Relaxed structures: Mn2SSe2

Sheets with different numbers of (0001) layers were taken from layered Mn2SSe2, stacked as in the bulk. Indices refer to the conventional cell of the ordered crystal (R-3m). Each sheet stands free in vacuum, and its atoms and in-plane lattice relaxed.

Mn2SSe2 (R-3m), spin-polarized, relaxed in LDA (our DFT code):
{"group": "R-3m", "cell": {"a": 3.395, "c": 24.693}, "sites": [["Mn", "6c", 0, 0, 0.3894], ["S", "3a", 0, 0, 0], ["Se", "6c", 0, 0, 0.22]]}

Mn2SSe2 (R-3m), spin-polarized, relaxed in r2SCAN+rVV10 (our DFT code):
{"group": "R-3m", "cell": {"a": 3.576, "c": 26.673}, "sites": [["Mn", "6c", 0, 0, 0.3914], ["S", "3a", 0, 0, 0], ["Se", "6c", 0, 0, 0.2232]]}

A sheet of Mn2SSe2 (R-3m), 1 layer, spin-polarized, relaxed in rVV10 (VASP):
5
Lattice="3.5626 0 0 -1.7813 3.0853 0 0 0 18.8916" pbc="T T F"
Se 0 2.057 6.474
Mn 1.781 1.028 7.905
S 0 0 9.446
Mn 0 2.057 10.987
Se 1.781 1.028 12.417

A sheet of Mn2SSe2 (R-3m), 1 layer, spin-polarized, relaxed in LDA (our DFT code):
5
Lattice="3.3565 0 0 -1.6783 2.9068 0 0 0 18.8916" pbc="T T F"
Se 0 1.938 6.593
Mn 1.678 0.969 8.036
S 0 0 9.446
Mn 0 1.938 10.855
Se 1.678 0.969 12.298

A sheet of Mn2SSe2 (R-3m), 2 layers, spin-polarized, relaxed in rVV10 (VASP):
10
Lattice="3.5742 0 0 -1.7871 3.0954 0 0 0 27.7211" pbc="T T F"
Se 0 2.064 6.443
Mn 1.787 1.032 7.87
S 0 0 9.417
Mn 0 2.064 10.953
Se 1.787 1.032 12.375
Se 0 0 15.346
Mn 0 2.064 16.768
S 1.787 1.032 18.304
Mn 0 0 19.851
Se 0 2.064 21.278

A sheet of Mn2SSe2 (R-3m), 2 layers, spin-polarized, relaxed in LDA (our DFT code):
10
Lattice="3.3714 0 0 -1.6857 2.9197 0 0 0 27.7211" pbc="T T F"
Se 0 1.947 6.875
Mn 1.686 0.973 8.307
S 0 0 9.692
Mn 0 1.947 11.097
Se 1.686 0.973 12.525
Se 0 0 15.196
Mn 0 1.947 16.624
S 1.686 0.973 18.03
Mn 0 0 19.414
Se 0 1.947 20.846

A sheet of Mn2SSe2 (R-3m), 2 layers, spin-polarized, relaxed in r2SCAN+rVV10 (our DFT code):
10
Lattice="3.5675 0 0 -1.7837 3.0895 0 0 0 27.7211" pbc="T T F"
Se 0 2.06 6.462
Mn 1.784 1.03 7.857
S 0 0 9.412
Mn 0 2.06 10.958
Se 1.784 1.03 12.353
Se 0 0 15.368
Mn 0 2.06 16.763
S 1.784 1.03 18.309
Mn 0 0 19.864
Se 0 2.06 21.259
